Relaxed structures: In2AlGaAs4

Biaxial strain was applied to In2AlGaAs4 in the (010) plane. Positive strain is tensile. Indices refer to the conventional cell of the ordered crystal (Pm). The atoms and the rest of the lattice relaxed, so that the only stress is the imposed one.

In2AlGaAs4 (Pm), +0.75% biaxial strain in the (010) plane, relaxed in PBE (GPAW):
{"group": "Pm", "cell": {"a": 6.947, "b": 4.181, "c": 7.353, "beta": 90.09}, "sites": [["Al", "1b", 0.5006, 0.5, 0.9207], ["As", "1a", 0.1163, 0, 0.4002], ["As", "1a", 0.6329, 0, 0.0677], ["As", "1b", 0.1362, 0.5, 0.9309], ["As", "1b", 0.616, 0.5, 0.6013], ["Ga", "1a", 0.9995, 0, 0.0789], ["In", "1a", 0.4994, 0, 0.4101], ["In", "1b", 0.9991, 0.5, 0.59]]}

In2AlGaAs4 (Pm), +1.5% biaxial strain in the (010) plane, relaxed in PBE (GPAW):
{"group": "Pm", "cell": {"a": 6.999, "b": 4.163, "c": 7.408, "beta": 90.09}, "sites": [["Al", "1b", 0.5006, 0.5, 0.921], ["As", "1a", 0.1167, 0, 0.3989], ["As", "1a", 0.6333, 0, 0.0695], ["As", "1b", 0.1365, 0.5, 0.9292], ["As", "1b", 0.6164, 0.5, 0.6027], ["Ga", "1a", 0.9995, 0, 0.0787], ["In", "1a", 0.4987, 0, 0.4105], ["In", "1b", 0.9983, 0.5, 0.5896]]}

In2AlGaAs4 (Pm), +2.25% biaxial strain in the (010) plane, relaxed in PBE (GPAW):
{"group": "Pm", "cell": {"a": 7.051, "b": 4.146, "c": 7.463, "beta": 90.09}, "sites": [["Al", "1b", 0.5006, 0.5, 0.9211], ["As", "1a", 0.1171, 0, 0.3978], ["As", "1a", 0.6336, 0, 0.071], ["As", "1b", 0.1367, 0.5, 0.9276], ["As", "1b", 0.6168, 0.5, 0.6038], ["Ga", "1a", 0.9996, 0, 0.0785], ["In", "1a", 0.498, 0, 0.4108], ["In", "1b", 0.9975, 0.5, 0.5893]]}

In2AlGaAs4 (Pm), +2.25% biaxial strain in the (010) plane, other dimensions held, relaxed in PBE (GPAW):
{"group": "Pm", "cell": {"a": 7.051, "b": 4.201, "c": 7.463, "beta": 90.09}, "sites": [["Al", "1b", 0.5009, 0.5, 0.9207], ["As", "1a", 0.1167, 0, 0.3994], ["As", "1a", 0.633, 0, 0.0695], ["As", "1b", 0.1363, 0.5, 0.929], ["As", "1b", 0.6164, 0.5, 0.6023], ["Ga", "1a", 0.9999, 0, 0.0789], ["In", "1a", 0.4986, 0, 0.411], ["In", "1b", 0.9983, 0.5, 0.5892]]}
